Relaxed structures: CaNi4Ge6

Films of CaNi4Ge6 with (001) faces were cut to different thicknesses. Each has the bulk's composition, and bare surfaces. Indices refer to the conventional cell of the ordered crystal (I-42m). The in-plane lattice was held at the bulk's, and all atoms relaxed.

CaNi4Ge6 (I-42m), relaxed in PBEsol:
{"group": "I-42m", "cell": {"a": 6.238, "c": 8.721}, "sites": [["Ca", "2a", 0, 0, 0], ["Ge", "4c", 0, 0.5, 0], ["Ge", "8i", 0.1941, 0.1941, 0.6907], ["Ni", "8i", 0.1638, 0.1638, 0.4075]]}

CaNi4Ge6 (I-42m), relaxed in r2SCAN+rVV10:
{"group": "I-42m", "cell": {"a": 6.249, "c": 8.716}, "sites": [["Ca", "2a", 0, 0, 0], ["Ge", "4c", 0, 0.5, 0], ["Ge", "8i", 0.1959, 0.1959, 0.6872], ["Ni", "8i", 0.1624, 0.1624, 0.404]]}

The (001) surface of CaNi4Ge6 (I-42m), 4.4 Å film, relaxed in r2SCAN:
11
Lattice="6.2726 0 0 0 6.2726 0 0 0 16.326" pbc="T T F"
Ge 5.293 0.979 6.342
Ge 0.979 5.293 6.342
Ni 1.096 1.096 7.598
Ni 5.177 5.177 7.598
Ge 3.136 0 8.163
Ge 0 3.136 8.163
Ca 3.136 3.136 8.163
Ni 5.177 1.096 8.728
Ni 1.096 5.177 8.728
Ge 0.979 0.979 9.984
Ge 5.293 5.293 9.984

The (001) surface of CaNi4Ge6 (I-42m), 4.4 Å film, relaxed in PBEsol:
11
Lattice="6.2383 0 0 0 6.2383 0 0 0 16.326" pbc="T T F"
Ge 5.245 0.993 6.351
Ge 0.993 5.245 6.351
Ni 1.091 1.091 7.584
Ni 5.148 5.148 7.584
Ge 3.119 0 8.163
Ge 0 3.119 8.163
Ca 3.119 3.119 8.163
Ni 5.148 1.091 8.742
Ni 1.091 5.148 8.742
Ge 0.993 0.993 9.975
Ge 5.245 5.245 9.975

The (001) surface of CaNi4Ge6 (I-42m), 4.4 Å film, relaxed in r2SCAN+rVV10:
11
Lattice="6.2488 0 0 0 6.2488 0 0 0 16.326" pbc="T T F"
Ge 5.265 0.984 6.344
Ge 0.984 5.265 6.344
Ni 1.09 1.09 7.593
Ni 5.159 5.159 7.593
Ge 3.124 0 8.163
Ge 0 3.124 8.163
Ca 3.124 3.124 8.163
Ni 5.159 1.09 8.733
Ni 1.09 5.159 8.733
Ge 0.984 0.984 9.982
Ge 5.265 5.265 9.982

The (001) surface of CaNi4Ge6 (I-42m), 8.7 Å film, relaxed in r2SCAN:
22
Lattice="6.2726 0 0 0 6.2726 0 0 0 20.6861" pbc="T T F"
Ge 5.3 0.972 6.268
Ge 0.972 5.3 6.268
Ca 3.136 3.136 7.223
Ni 0.979 0.979 7.698
Ni 5.294 5.294 7.698
Ge 3.136 0 7.974
Ge 0 3.136 7.974
Ni 5.071 1.202 8.891
Ni 1.202 5.071 8.891
Ge 0.949 0.949 10.041
Ge 5.324 5.324 10.041
Ge 4.085 2.187 10.645
Ge 2.187 4.085 10.645
Ni 1.935 1.935 11.795
Ni 4.338 4.338 11.795
Ge 3.136 0 12.712
Ge 0 3.136 12.712
Ni 4.115 2.158 12.989
Ni 2.158 4.115 12.989
Ca 0 0 13.463
Ge 2.164 2.164 14.418
Ge 4.109 4.109 14.418

The (001) surface of CaNi4Ge6 (I-42m), 8.7 Å film, relaxed in PBEsol:
22
Lattice="6.2383 0 0 0 6.2383 0 0 0 20.6861" pbc="T T F"
Ge 5.256 0.982 6.265
Ge 0.982 5.256 6.265
Ca 3.119 3.119 7.309
Ni 0.971 0.971 7.691
Ni 5.268 5.268 7.691
Ge 3.119 0 7.978
Ge 0 3.119 7.978
Ni 5.046 1.192 8.881
Ni 1.192 5.046 8.881
Ge 0.959 0.959 10.035
Ge 5.279 5.279 10.035
Ge 4.079 2.16 10.651
Ge 2.16 4.079 10.651
Ni 1.927 1.927 11.805
Ni 4.311 4.311 11.805
Ge 3.119 0 12.708
Ge 0 3.119 12.708
Ni 4.09 2.148 12.995
Ni 2.148 4.09 12.995
Ca 0 0 13.377
Ge 2.137 2.137 14.421
Ge 4.101 4.101 14.421

The (001) surface of CaNi4Ge6 (I-42m), 8.7 Å film, relaxed in r2SCAN+rVV10:
22
Lattice="6.2488 0 0 0 6.2488 0 0 0 20.6861" pbc="T T F"
Ge 5.277 0.972 6.269
Ge 0.972 5.277 6.269
Ca 3.124 3.124 7.233
Ni 0.973 0.973 7.703
Ni 5.276 5.276 7.703
Ge 3.124 0 7.984
Ge 0 3.124 7.984
Ni 5.05 1.199 8.89
Ni 1.199 5.05 8.89
Ge 0.945 0.945 10.044
Ge 5.304 5.304 10.044
Ge 4.07 2.179 10.642
Ge 2.179 4.07 10.642
Ni 1.925 1.925 11.796
Ni 4.324 4.324 11.796
Ge 3.124 0 12.703
Ge 0 3.124 12.703
Ni 4.097 2.152 12.983
Ni 2.152 4.097 12.983
Ca 0 0 13.453
Ge 2.152 2.152 14.417
Ge 4.096 4.096 14.417

The (001) surface of CaNi4Ge6 (I-42m), 13.1 Å film, relaxed in r2SCAN:
33
Lattice="6.2726 0 0 0 6.2726 0 0 0 25.0462" pbc="T T F"
Ge 5.278 0.995 6.32
Ge 0.995 5.278 6.32
Ca 3.136 3.136 7.314
Ni 1.025 1.025 7.654
Ni 5.248 5.248 7.654
Ge 3.136 0 7.875
Ge 0 3.136 7.875
Ni 5.154 1.119 8.97
Ni 1.119 5.154 8.97
Ge 1.122 1.122 9.93
Ge 5.151 5.151 9.93
Ge 4.143 2.13 10.682
Ge 2.13 4.143 10.682
Ni 2.032 2.032 11.839
Ni 4.24 4.24 11.839
Ca 0 0 12.523
Ge 3.136 0 12.523
Ge 0 3.136 12.523
Ni 4.24 2.032 13.207
Ni 2.032 4.24 13.207
Ge 2.13 2.13 14.364
Ge 4.143 4.143 14.364
Ge 5.151 1.122 15.116
Ge 1.122 5.151 15.116
Ni 1.119 1.119 16.077
Ni 5.154 5.154 16.077
Ge 3.136 0 17.171
Ge 0 3.136 17.171
Ni 5.248 1.025 17.392
Ni 1.025 5.248 17.392
Ca 3.136 3.136 17.732
Ge 0.995 0.995 18.726
Ge 5.278 5.278 18.726

The (001) surface of CaNi4Ge6 (I-42m), 13.1 Å film, relaxed in PBEsol:
33
Lattice="6.2383 0 0 0 6.2383 0 0 0 25.0462" pbc="T T F"
Ge 5.243 0.995 6.335
Ge 0.995 5.243 6.335
Ca 3.119 3.119 7.404
Ni 1.025 1.025 7.664
Ni 5.213 5.213 7.664
Ge 3.119 0 7.91
Ge 0 3.119 7.91
Ni 5.135 1.103 8.97
Ni 1.103 5.135 8.97
Ge 1.132 1.132 9.947
Ge 5.106 5.106 9.947
Ge 4.124 2.114 10.673
Ge 2.114 4.124 10.673
Ni 2.027 2.027 11.865
Ni 4.212 4.212 11.865
Ca 0 0 12.523
Ge 3.119 0 12.523
Ge 0 3.119 12.523
Ni 4.212 2.027 13.181
Ni 2.027 4.212 13.181
Ge 2.114 2.114 14.373
Ge 4.124 4.124 14.373
Ge 5.106 1.132 15.099
Ge 1.132 5.106 15.099
Ni 1.103 1.103 16.077
Ni 5.135 5.135 16.077
Ge 3.119 0 17.136
Ge 0 3.119 17.136
Ni 5.213 1.025 17.382
Ni 1.025 5.213 17.382
Ca 3.119 3.119 17.642
Ge 0.995 0.995 18.711
Ge 5.243 5.243 18.711

The (001) surface of CaNi4Ge6 (I-42m), 13.1 Å film, relaxed in r2SCAN+rVV10:
33
Lattice="6.2488 0 0 0 6.2488 0 0 0 25.0462" pbc="T T F"
Ge 5.255 0.994 6.33
Ge 0.994 5.255 6.33
Ca 3.124 3.124 7.332
Ni 1.02 1.02 7.667
Ni 5.229 5.229 7.667
Ge 3.124 0 7.897
Ge 0 3.124 7.897
Ni 5.133 1.116 8.977
Ni 1.116 5.133 8.977
Ge 1.119 1.119 9.94
Ge 5.13 5.13 9.94
Ge 4.127 2.122 10.684
Ge 2.122 4.127 10.684
Ni 2.025 2.025 11.846
Ni 4.224 4.224 11.846
Ca 0 0 12.523
Ge 3.124 0 12.523
Ge 0 3.124 12.523
Ni 4.224 2.025 13.2
Ni 2.025 4.224 13.2
Ge 2.122 2.122 14.362
Ge 4.127 4.127 14.362
Ge 5.13 1.119 15.106
Ge 1.119 5.13 15.106
Ni 1.116 1.116 16.069
Ni 5.133 5.133 16.069
Ge 3.124 0 17.149
Ge 0 3.124 17.149
Ni 5.229 1.02 17.38
Ni 1.02 5.229 17.38
Ca 3.124 3.124 17.714
Ge 0.994 0.994 18.716
Ge 5.255 5.255 18.716
